Relaxed structures: KCaBr3

In KCaBr3, a fraction x of the Br atoms was replaced by I. Every composition used one cell of 10 atoms with 6 of these sites, and the atoms and the lattice relaxed.

KCaBr3 (R-3), relaxed in MS-PBEl (VASP):
{"group": "R-3", "cell": {"a": 7.782, "c": 22.348}, "sites": [["Br", "18f", 0.0121, 0.3867, 0.9245], ["Ca", "6c", 0, 0, 0.3389], ["K", "6c", 0, 0, 0.1427]]}

KCaBr3 (R-3), relaxed in r2SCAN+rVV10 (our DFT code):
{"group": "R-3", "cell": {"a": 7.572, "c": 21.246}, "sites": [["Br", "18f", 0.0113, 0.6244, 0.9214], ["Ca", "6c", 0, 0, 0.3394], ["K", "6c", 0, 0, 0.142]]}

K2Ca2IBr5 (P1), relaxed in PBEsol (our DFT code):
10
Lattice="3.6209 2.3139 7.2106 -3.8804 2.3437 7.3383 -0.1042 -4.397 7.1957" pbc="T T T"
K -0.269 0.015 3.121
Ca -0.064 0.033 7.319
Br 2.361 -0.315 8.794
Br -1.575 -1.825 8.897
I -1.028 2.349 9.118
Br 0.63 -2.153 12.793
Br -2.613 0.59 12.83
Br 1.247 2.119 12.802
Ca -0.194 0.17 14.328
K -0.314 0.319 18.721

K2Ca2IBr5 (P1), relaxed in r2SCAN (our DFT code):
10
Lattice="3.6481 2.3324 7.2926 -3.9182 2.3608 7.4267 -0.1107 -4.4451 7.2846" pbc="T T T"
K -0.278 0.013 3.201
Ca -0.067 0.031 7.41
Br 2.391 -0.293 8.888
Br -1.571 -1.878 8.989
I -1.085 2.367 9.204
Br 0.654 -2.181 12.952
Br -2.657 0.562 13.001
Br 1.234 2.149 12.968
Ca -0.202 0.162 14.498
K -0.322 0.309 18.909

K2Ca2IBr5 (P1), relaxed in r2SCAN+rVV10 (our DFT code):
10
Lattice="3.6058 2.3226 7.1799 -3.8754 2.3567 7.3113 -0.1056 -4.427 7.1702" pbc="T T T"
K -0.291 0.01 3.137
Ca -0.064 0.039 7.29
Br 2.369 -0.298 8.77
Br -1.545 -1.855 8.882
I -1.069 2.35 9.089
Br 0.645 -2.167 12.715
Br -2.626 0.571 12.772
Br 1.201 2.144 12.755
Ca -0.199 0.152 14.274
K -0.299 0.316 18.622

KCaI2Br (P1), relaxed in PBEsol (our DFT code):
10
Lattice="3.9805 2.2627 7.4897 -3.9339 2.1374 7.5031 -0.0852 -4.6542 7.5733" pbc="T T T"
K -0.127 -0.177 3.149
Ca 0.123 -0.06 7.612
Br 2.526 -0.471 9.145
I -0.922 2.265 9.339
I -1.539 -2.023 9.397
I -2.422 0.138 13.14
I 1.566 1.919 13.255
Br 0.867 -2.542 13.473
Ca 0.05 -0.203 14.954
K -0.315 -0.116 19.366

KCaI2Br (P1), relaxed in MS-PBEl (VASP):
10
Lattice="4.1201 2.3676 7.8771 -4.0593 2.2644 7.8761 -0.0587 -4.7794 7.9222" pbc="T T T"
K -0.143 -0.208 3.289
Ca 0.145 0.007 7.982
Br 2.625 -0.442 9.544
I -1.556 -2.089 9.765
I -0.969 2.398 9.759
I -2.528 0.212 13.864
I 1.654 2.071 13.959
Br 0.988 -2.512 14.217
Ca 0.066 -0.11 15.696
K -0.272 -0.063 20.302

KCaI2Br (P1), relaxed in r2SCAN+rVV10 (our DFT code):
10
Lattice="3.9955 2.2544 7.4728 -3.9402 2.0956 7.4918 -0.1101 -4.6843 7.5833" pbc="T T T"
K -0.107 -0.179 3.223
Ca 0.115 -0.093 7.607
Br 2.545 -0.436 9.147
I -0.971 2.242 9.307
I -1.518 -2.101 9.4
I -2.442 0.019 13.141
I 1.528 1.907 13.228
Br 0.869 -2.613 13.441
Ca 0.057 -0.256 14.942
K -0.35 -0.162 19.303

K2Ca2I5Br (P1), relaxed in PBEsol (our DFT code):
10
Lattice="3.9787 2.3846 7.6319 -4.0063 2.5001 7.6113 0.086 -4.517 7.5108" pbc="T T T"
K -0.078 0.015 3.32
Ca -0.005 0.168 7.631
I 2.563 -0.259 9.338
I -1.517 -1.862 9.374
I -1.006 2.528 9.377
I 0.986 -2.063 13.235
I -2.53 0.627 13.367
Br 1.663 2.23 13.534
Ca 0.082 0.327 15.022
K 0.133 0.128 19.572

K2Ca2I5Br (P1), relaxed in r2SCAN (our DFT code):
10
Lattice="4.022 2.4047 7.7608 -4.0498 2.5212 7.7398 0.0867 -4.5669 7.6413" pbc="T T T"
K -0.08 0.018 3.442
Ca -0.01 0.164 7.77
I -1.51 -1.939 9.497
I 2.619 -0.211 9.47
I -1.07 2.549 9.515
I 1.044 -2.094 13.495
I -2.576 0.593 13.614
Br 1.662 2.273 13.784
Ca 0.076 0.324 15.274
K 0.14 0.117 19.849

K2Ca2I5Br (P1), relaxed in r2SCAN+rVV10 (our DFT code):
10
Lattice="3.9804 2.3832 7.6373 -4.0201 2.5162 7.6175 0.0952 -4.5198 7.5129" pbc="T T T"
K -0.087 0.027 3.384
Ca 0 0.176 7.636
I 2.596 -0.209 9.346
I -1.485 -1.903 9.365
I -1.073 2.523 9.389
I 1.038 -2.042 13.241
I -2.556 0.597 13.375
Br 1.64 2.266 13.535
Ca 0.072 0.336 15.032
K 0.134 0.128 19.535

KCaI3 (R-3), relaxed in PBEsol (our DFT code):
{"group": "R-3", "cell": {"a": 8.112, "c": 22.948}, "sites": [["Ca", "6c", 0, 0, 0.3374], ["I", "18f", 0.0085, 0.3851, 0.9212], ["K", "6c", 0, 0, 0.1435]]}

KCaI3 (R-3), relaxed in r2SCAN (our DFT code):
{"group": "R-3", "cell": {"a": 8.197, "c": 23.377}, "sites": [["Ca", "6c", 0, 0, 0.3377], ["I", "18f", 0.0086, 0.3784, 0.9225], ["K", "6c", 0, 0, 0.1466]]}

KCaI3 (R-3), relaxed in MS-PBEl (VASP):
{"group": "R-3", "cell": {"a": 8.396, "c": 24.074}, "sites": [["Ca", "6c", 0, 0, 0.3383], ["I", "18f", 0.0107, 0.6288, 0.9241], ["K", "6c", 0, 0, 0.1452]]}

KCaI3 (R-3), relaxed in r2SCAN+rVV10 (our DFT code):
{"group": "R-3", "cell": {"a": 8.127, "c": 22.974}, "sites": [["Ca", "6c", 0, 0, 0.3373], ["I", "18f", 0.0071, 0.3778, 0.9212], ["K", "6c", 0, 0, 0.1462]]}
